Relaxed structures: TaNb2N3

In TaNb2N3, one N atom in 12 (site 4 of 4) was replaced by C or O. All runs used one cell of 24 atoms, in which the atoms and the lattice relaxed.

TaNb2N3 (Imm2), relaxed in r2SCAN:
{"group": "Imm2", "cell": {"a": 2.948, "b": 17.274, "c": 5.106}, "sites": [["N", "2a", 0, 0, 0.3282], ["N", "2b", 0, 0.5, 0.3384], ["N", "4d", 0, 0.1662, 0.3307], ["N", "4d", 0, 0.3336, 0.336], ["Nb", "4d", 0, 0.0831, 0.6677], ["Nb", "4d", 0, 0.2496, 0.6667], ["Ta", "4d", 0, 0.4164, 0.6657]]}

TaNb2N3 (Imm2), relaxed in PBEsol:
{"group": "Imm2", "cell": {"a": 2.932, "b": 17.169, "c": 5.078}, "sites": [["N", "2a", 0, 0, 0.329], ["N", "2b", 0, 0.5, 0.3376], ["N", "4d", 0, 0.1664, 0.3311], ["N", "4d", 0, 0.3336, 0.3355], ["Nb", "4d", 0, 0.0832, 0.6675], ["Nb", "4d", 0, 0.2496, 0.6667], ["Ta", "4d", 0, 0.4164, 0.6658]]}

C substituting for N (site 4 of 4) in TaNb2N3 (Imm2), 1 in 12, relaxed in r2SCAN:
24
Lattice="2.9556 -0.0005 -5.1216 2.9548 0.0005 5.1212 -1.4774 -8.624 -2.5614" pbc="T T T"
N 1.486 -8.615 -6.007
Nb 1.478 -7.19 -4.263
Nb 1.478 -4.315 -4.27
N 0 -8.615 -3.38
N 2.955 -8.617 -3.388
N -0.007 -5.765 -3.405
N 2.963 -5.765 -3.405
N 2.955 -2.864 -3.427
Ta 0 -7.182 -1.713
Ta 2.955 -7.183 -1.713
Nb -0.002 -4.3 -1.707
Nb 2.957 -4.301 -1.707
Nb 2.957 -1.437 -1.701
N 1.47 -8.615 -0.886
N 1.478 -5.769 -0.859
N 4.432 -5.765 -0.868
N 1.478 -2.868 -0.84
C 4.432 -2.873 -0.845
Ta 1.477 -1.441 0.849
Ta 4.433 -1.447 0.845
Nb 1.478 -7.19 0.858
Nb 1.477 -4.319 0.853
N 2.956 -2.864 1.694
Nb 2.953 -1.437 3.42

C substituting for N (site 4 of 4) in TaNb2N3 (Imm2), 1 in 12, relaxed in PBEsol:
24
Lattice="2.9388 -0.0004 -5.0915 2.938 0.0004 5.091 -1.469 -8.5727 -2.5462" pbc="T T T"
N 1.477 -8.564 -5.967
Nb 1.469 -7.146 -4.239
Nb 1.469 -4.291 -4.244
N 0.001 -8.564 -3.364
N 2.939 -8.567 -3.373
N -0.007 -5.729 -3.388
N 2.946 -5.729 -3.388
N 2.939 -2.851 -3.405
Ta 0 -7.139 -1.702
Ta 2.939 -7.139 -1.702
Nb -0.001 -4.276 -1.697
Nb 2.939 -4.276 -1.698
Nb 2.939 -1.428 -1.692
N 1.462 -8.564 -0.876
N 1.47 -5.73 -0.852
N 4.407 -5.725 -0.861
N 1.47 -2.852 -0.837
C 4.407 -2.856 -0.842
Nb 1.469 -4.293 0.848
Ta 1.469 -1.433 0.845
Ta 4.407 -1.437 0.842
Nb 1.469 -7.147 0.852
N 2.939 -2.851 1.686
Nb 2.937 -1.428 3.399

O substituting for N (site 4 of 4) in TaNb2N3 (Imm2), 1 in 12, relaxed in r2SCAN:
24
Lattice="2.9461 -0.0003 -5.1043 2.9461 0.0003 5.1043 -1.4731 -8.6561 -2.5527" pbc="T T T"
Nb 1.474 -7.217 -4.249
Nb 1.473 -4.351 -4.24
N 0.005 -5.776 -3.388
N 2.941 -5.776 -3.388
N 2.942 -2.874 -3.416
N 2.941 -0.003 -3.425
Ta -0.001 -7.21 -1.707
Ta 2.947 -7.209 -1.707
Nb 0.013 -4.338 -1.71
Nb 2.933 -4.337 -1.709
Nb 2.934 -1.425 -1.703
N 1.473 -5.78 -0.869
N 4.42 -5.778 -0.864
N 1.473 -2.878 -0.842
O 4.419 -2.875 -0.836
N 1.473 -0.003 -0.831
N 4.419 -0.005 -0.826
Ta 1.473 -1.448 0.844
Nb 1.472 -7.217 0.856
Nb 1.473 -4.334 0.85
Ta 4.419 -1.427 0.863
N 2.95 -2.873 1.688
N 2.951 -0.002 1.68
Nb 2.958 -1.424 3.401

O substituting for N (site 4 of 4) in TaNb2N3 (Imm2), 1 in 12, relaxed in PBEsol:
24
Lattice="2.9309 -0.0003 -5.0772 2.9307 0.0003 5.0771 -1.4654 -8.6001 -2.539" pbc="T T T"
Nb 1.466 -7.17 -4.227
Nb 1.465 -4.321 -4.218
N 0.005 -5.738 -3.372
N 2.926 -5.737 -3.372
N 2.927 -2.859 -3.396
N 2.926 -0.003 -3.403
Ta -0.001 -7.163 -1.697
Ta 2.931 -7.162 -1.698
Nb 0.012 -4.308 -1.7
Nb 2.919 -4.308 -1.7
Nb 2.92 -1.418 -1.694
N 1.465 -5.739 -0.862
N 4.397 -5.738 -0.857
N 1.465 -2.861 -0.839
O 4.396 -2.858 -0.834
N 1.465 -0.003 -0.83
N 4.396 -0.004 -0.825
Nb 1.465 -4.306 0.846
Ta 1.465 -1.439 0.841
Nb 1.465 -7.169 0.851
Ta 4.396 -1.421 0.858
N 2.934 -2.859 1.681
N 2.935 -0.002 1.675
Nb 2.942 -1.417 3.383
